Relaxed structures: Ga2O3

Films of Ga2O3 were cut with (001) or (100) faces. Each has the bulk's composition, and bare surfaces. The in-plane lattice was held at the bulk's, and all atoms relaxed.

The (001) surface of Ga2O3 (C2/m), 11.4 Å film, relaxed in PBE (Quantum ESPRESSO):
20
Lattice="3.0848 0 0 -1.5424 6.2253 0 0 0 23.6977" pbc="T T F"
O 0 1.581 6.593
O 0 5.102 7.183
Ga 0 0.005 7.525
Ga 0 3.149 7.505
O 1.542 3.081 8.572
O 0 0.397 9.441
Ga 1.542 3.52 10.367
O 0 4.518 10.548
Ga 1.542 0.248 10.63
O 1.542 2.034 11.493
O 0 0.024 12.205
Ga 0 1.81 13.068
O 0 3.765 13.15
Ga 1.542 4.763 13.331
O 1.542 1.661 14.257
O 1.542 5.202 15.126
Ga 1.542 2.053 16.173
Ga 0 5.134 16.193
O 0 3.181 16.515
O 1.542 0.477 17.105
